Computed properties of HfV3Pb2C2 (P3m1)

HfV3Pb2C2 was derived from HfV3In2C2 (P3m1) by replacing In by Pb.

Method
We optimised the atoms and lattice with plane-wave r2SCAN in VASP, keeping the symmetry. We then ran RPA@r2SCAN (VASP) on the result. For comparison we relaxed it with PBEsol (GPAW) and the machine-learned potential PET-OMAD-S.

Computing times, on virtual CPUs of a shared Intel Xeon server
Method | k-points | One run
r2SCAN (VASP) | 15×15×3 | not given
r2SCAN (GPAW) | 15×15×3 | 6 min on 8 CPUs
PBEsol (GPAW) | 15×15×3 | 80 s on 8 CPUs
RPA@r2SCAN (VASP) | n/a | not given
PET-OMAD-S | n/a | under 1 s on 1 CPU
One run is the wall time to compute the 8-atom cell from scratch, at fixed geometry with those k-points, plus any analysis of its bands, orbitals and charges, which differs between methods. The RPA's time for a cell covers about twenty starts of its program, on the primitive cell and several k-meshes, which count as one run.

The formation energy's elemental references include diamond-cubic C. The RPA's numerical error is about 5 meV per atom in a crystal with a clear gap and 15 in one without, or at times three times that, so it doesn't resolve smaller differences. The density of states is a broadened average over interpolated bands, and can be 20% or more from the value at the Fermi level itself.

Structure
{"space_group": "P3m1 (No. 156)", "abc_angstrom": [3.242, 3.242, 13.374], "angles": [90, 90, 120], "sites": [["C", "1c", 0.6667, 0.3333, 0.4237], ["C", "1c", 0.6667, 0.3333, 0.905], ["V", "1a", 0, 0, 0.3573], ["V", "1b", 0.3333, 0.6667, 0.49], ["V", "1b", 0.3333, 0.6667, 0.8354], ["Pb", "1a", 0, 0, 0.6644], ["Pb", "1b", 0.3333, 0.6667, 0.1851], ["Hf", "1a", 0, 0, 0.9954]]}

Properties
Formation energy (eV/atom): r2SCAN gives −0.372, PBEsol gives −0.335, RPA@r2SCAN gives −0.324, PET-OMAD-S gives −0.324
Volume per atom (Å³): r2SCAN gives 15.22, PBEsol gives 14.88, PET-OMAD-S gives 14.72
Bulk modulus (GPa): PET-OMAD-S gives 132
Density of states at E_F (states/eV per atom): r2SCAN gives 0.54, PBEsol gives 0.62

It has no band gap in r2SCAN, and the states at the Fermi level are mainly V d.

Stability
At 0 K, PET-OMAD-S finds no imaginary vibration in a supercell of 32 atoms.